Relaxed structures: MgLaRu

Films of MgLaRu with (10-10) faces were cut to different thicknesses. Each has the bulk's composition, and bare surfaces. Indices refer to the conventional cell of the ordered crystal (P-62m). The in-plane lattice was held at the bulk's, and all atoms relaxed.

MgLaRu (P-62m), relaxed in PBEsol:
{"group": "P-62m", "cell": {"a": 7.222, "c": 4.238}, "sites": [["La", "3f", 0, 0.4174, 0], ["Mg", "3g", 0, 0.7619, 0.5], ["Ru", "1a", 0, 0, 0], ["Ru", "2d", "1/3", "2/3", 0.5]]}

The (10-10) surface of MgLaRu (P-62m), 6.3 Å film, relaxed in r2SCAN:
9
Lattice="7.3008 0 0 0 4.2896 0 0 0 18.2093" pbc="T T F"
La 1.539 0.129 6.423
Ru 0.317 1.941 7.062
Mg 4.647 2.184 7.373
Ru 4.023 0.018 9.105
La 6.398 0.038 9.105
Mg 2.126 2.161 9.105
Mg 4.647 2.184 10.836
Ru 0.317 1.941 11.147
La 1.539 0.129 11.787

The (10-10) surface of MgLaRu (P-62m), 6.3 Å film, relaxed in PBEsol:
9
Lattice="7.2216 0 0 0 4.238 0 0 0 18.2093" pbc="T T F"
La 1.538 0.094 6.479
Ru 0.306 1.958 7.094
Mg 4.602 2.15 7.359
Ru 3.946 0.016 9.105
La 6.333 0.035 9.105
Mg 2.103 2.139 9.105
Mg 4.602 2.15 10.851
Ru 0.306 1.958 11.115
La 1.538 0.094 11.73

The (10-10) surface of MgLaRu (P-62m), 12.5 Å film, relaxed in r2SCAN:
18
Lattice="7.3008 0 0 0 4.2896 0 0 0 24.4606" pbc="T T F"
La 1.51 0.097 6.238
Ru 0.261 1.899 6.891
Mg 4.668 2.172 7.16
Ru 4.028 0.018 8.822
Mg 2.041 2.154 8.889
La 6.43 0.006 9.016
Mg 4.448 2.157 10.546
Ru 0.235 2.231 11.169
La 1.932 4.279 11.648
La 5.583 4.279 12.812
Ru 3.885 2.231 13.292
Mg 0.798 2.157 13.915
La 2.779 0.006 15.445
Ru 0.377 0.018 15.639
Mg 5.691 2.154 15.572
Mg 1.017 2.172 17.301
Ru 3.912 1.899 17.57
La 5.16 0.097 18.222

The (10-10) surface of MgLaRu (P-62m), 12.5 Å film, relaxed in PBEsol:
18
Lattice="7.2216 0 0 0 4.238 0 0 0 24.4606" pbc="T T F"
La 1.539 0.074 6.386
Ru 0.251 1.902 7.007
Mg 4.615 2.14 7.231
Ru 3.919 0.015 8.866
Mg 1.99 2.133 9.003
La 6.394 0.006 9.087
Mg 4.44 2.137 10.557
Ru 0.087 2.171 11.242
La 2.04 0.017 11.699
La 5.651 0.017 12.762
Ru 3.697 2.171 13.219
Mg 0.829 2.137 13.904
La 2.783 0.006 15.373
Mg 5.601 2.133 15.458
Ru 0.309 0.015 15.594
Mg 1.004 2.14 17.23
Ru 3.862 1.902 17.454
La 5.15 0.074 18.075

The (10-10) surface of MgLaRu (P-62m), 18.8 Å film, relaxed in r2SCAN:
27
Lattice="7.3008 0 0 0 4.2896 0 0 0 30.7118" pbc="T T F"
La 1.546 0.098 6.26
Ru 0.288 1.885 6.924
Mg 4.699 2.167 7.184
Ru 4.048 0.013 8.829
Mg 2.084 2.157 8.901
La 6.471 0 9.042
Mg 4.507 2.154 10.551
Ru 0.213 2.276 11.195
La 2.06 4.286 11.651
La 5.757 0.007 12.753
Ru 3.523 2.102 13.243
Mg 0.802 2.154 13.894
La 3.026 0.002 15.356
Ru 7.123 0.005 15.356
Mg 5.462 2.145 15.356
Mg 0.802 2.154 16.818
Ru 3.523 2.102 17.469
La 5.757 0.007 17.959
La 2.06 4.286 19.06
Ru 0.213 2.276 19.517
Mg 4.507 2.154 20.161
La 6.471 0 21.67
Mg 2.084 2.157 21.811
Ru 4.048 0.013 21.883
Mg 4.699 2.167 23.528
Ru 0.288 1.885 23.788
La 1.546 0.098 24.452

The (10-10) surface of MgLaRu (P-62m), 18.8 Å film, relaxed in PBEsol:
27
Lattice="7.2216 0 0 0 4.238 0 0 0 30.7118" pbc="T T F"
La 1.555 0.07 6.401
Ru 0.274 1.898 7.034
Mg 4.642 2.134 7.26
Ru 3.944 0.01 8.894
Mg 2.035 2.131 9.009
La 6.42 0.001 9.119
Mg 4.471 2.129 10.592
Ru 0.146 2.2 11.221
La 2.063 0.009 11.696
La 5.704 0.01 12.771
Ru 3.516 2.101 13.254
Mg 0.81 2.13 13.89
La 2.984 0.006 15.356
Ru 7.099 0.009 15.356
Mg 5.417 2.125 15.356
Mg 0.81 2.13 16.822
Ru 3.516 2.101 17.458
La 5.704 0.01 17.941
La 2.063 0.009 19.016
Ru 0.146 2.2 19.491
Mg 4.471 2.129 20.12
La 6.42 0.001 21.593
Mg 2.035 2.131 21.703
Ru 3.944 0.01 21.818
Mg 4.642 2.134 23.452
Ru 0.274 1.898 23.678
La 1.555 0.07 24.311
